Relaxed structures: ScTe

In ScTe, every Sc atom was replaced by Mn, Fe or Ni. Each began in the structure of ScTe, and the atoms and the lattice relaxed within its symmetry.

ScTe (P63/mmc), relaxed in PBEsol (VASP):
{"group": "P6_3/mmc", "cell": {"a": 4.066, "c": 13.644}, "sites": [["Sc", "4f", "1/3", "2/3", 0.6187], ["Te", "2a", 0, 0, 0], ["Te", "2c", "1/3", "2/3", 0.25]]}

MnTe (P63/mmc), spin-polarized, not the ground state, relaxed in PBEsol (VASP):
{"group": "P6_3/mmc", "cell": {"a": 4.024, "c": 12.041}, "sites": [["Mn", "4f", "1/3", "2/3", 0.6329], ["Te", "2a", 0, 0, 0], ["Te", "2c", "1/3", "2/3", 0.25]]}

NiTe (P63/mmc), relaxed in PBEsol (VASP):
{"group": "P6_3/mmc", "cell": {"a": 3.8, "c": 11.434}, "sites": [["Ni", "4f", "1/3", "2/3", 0.6379], ["Te", "2a", 0, 0, 0], ["Te", "2c", "1/3", "2/3", 0.25]]}
